Orthorhombic La2YS3 from first principles

La2YS3 was built from LaS (Fm-3m) by replacing 33.3% of the La by Y in an ordered pattern.

VASP relaxed the cell in PBE, with PBE PAW potentials (S, Y_sv, La), a 450 eV cutoff, Gaussian smearing of 0.1 eV. A copy was also relaxed with the machine-learned potential PET-OMAD-S.

Computing times, on virtual CPUs of a shared server
Method | k-points | One run
PBE (VASP) | 9×9×9 | 4.1 min on 1 CPU
revTPSS (VASP) | 9×9×9 | 11 min on 2 CPUs
PET-OMAD-S | n/a | under 1 s on 1 CPU
One run is the wall time to compute the 6-atom cell from scratch, at fixed geometry with those k-points, plus any analysis of its bands, orbitals and charges, which differs between methods.

The formation energy's elemental references include the S8 molecule. The plasma energy is the unscreened one, from the bands' slopes on the Fermi surface, which was sampled on a fine grid of its own, and not on the k-mesh. It is not the plasmon's energy, which is shifted by transitions between bands. Among metals that have been measured, Drude fits to optical data mostly come within 10% of such values for simple and noble metals. They are up to about 40% lower for transition metals and their compounds, and lower still for strongly correlated ones. The mean over directions is a root mean square. The product ρλ of resistivity and mean free path follows from the Fermi surface alone, which was sampled on a fine grid of its own, and not on the k-mesh. It assumes one mean free path λ for all electrons, and gives neither ρ nor λ by itself. The smaller it is, the less resistivity a thin film's or wire's surfaces add. As a guide to real films it is rough: among metals that have been measured, fits to resistivity against thickness match it for some, and are larger for most, at times tenfold. The mean over directions is a harmonic one.

Formation energy (eV/atom): PBE gives −2.103, PET-OMAD-S gives −2.079
Volume per atom (Å³): PBE gives 23.94, PET-OMAD-S gives 23.05
Drude plasma energy (mean over directions), in eV: PBE gives 5.62
Resistivity times mean free path, ρλ (mean over directions), in 10⁻¹⁶ Ω m²: PBE gives 11.4

It has no band gap in PBE, and the states at the Fermi level are mainly La d and Y d.

At 0 K, PET-OMAD-S finds no imaginary vibration in a supercell of 48 atoms. Its PBE energy of mixing from LaS and YS in the Fm-3m structure is +14 meV/atom.

The crystal is orthorhombic (Immm). Its primitive cell in POSCAR format:
La2YS3
1.0
0 -2.8661 2.8661
-5.7788 0 0
-2.8894 -2.904 -5.7701
S Y La
3 1 2
Direct
0.6559 0.8441 0.3119
0 0.5 0
0.3441 0.1559 0.6881
0 0 0
0.3305 0.6695 0.6609
0.6695 0.3305 0.3391